Crystal record: CoAl5 (R-3c)

This crystal was modelled from MoAl5 (R-3c) by replacing Mo by Co.

GPAW relaxed the cell in PBEsol, with GPAW's PBE PAW data sets, plane waves to 650 eV, Gaussian smearing of 0.1 eV. A copy was also relaxed with the machine-learned potential PET-OMat-S.

Computing times, on virtual CPUs of a shared server
Method | k-points | One run
PBEsol (GPAW) | 7×7×7 | 3.9 min on 6 CPUs
r2SCAN (VASP) | 7×7×7 | not given
PET-OMat-S | n/a | under 1 s on 1 CPU
One run is the wall time to compute the 12-atom cell from scratch, at fixed geometry with those k-points, plus any analysis of its bands, orbitals and charges, which differs between methods.

A machine-learned potential finds that this structure, once disturbed, distorts and gains at least 49 meV per atom. The density of states is a broadened average over interpolated bands, and can be 20% or more from the value at the Fermi level itself. The properties listed below are for a state with no moment on Co.

Property | PBEsol | PET-OMat-S
Formation energy (eV/atom) | −0.078 | −0.097
Volume per atom (Å³) | 14.35 | 14.55
Bulk modulus (GPa) | n/a | 117
Density of states within 0.4 eV of E_F (states/eV per atom) | 0.56 | n/a
Shear modulus (GPa) | n/a | 22
Highest phonon at Γ (cm⁻¹) | n/a | 404

It has no band gap in PBEsol, and the states at the Fermi level are mainly Co d. The force field EAM disagrees on the volume per atom, giving 15.72 Å³.

At 0 K, PBEsol in the program VASP finds it unstable, with imaginary vibration at the zone centre (down to 91i cm⁻¹).

The crystal is trigonal (R-3c). Its primitive cell in fractional coordinates:
a, b, c = 4.672, 4.672, 9.502 Å; α, β, γ = 104.23°, 90°, 120°
Al 0.6661 0.3323 0.9984
Al 0.5933 0.8433 0.75
Al 0.4067 0.1567 0.25
Al 0.8339 0.6677 0.5016
Al 0.0933 0.5 0.25
Al 0.3339 0.6677 0.0016
Al 0.9067 0.5 0.75
Al 0.1661 0.3323 0.4984
Al 0.75 0.8433 0.25
Al 0.25 0.1567 0.75
Co 0.5 0 0.5
Co 0 0 0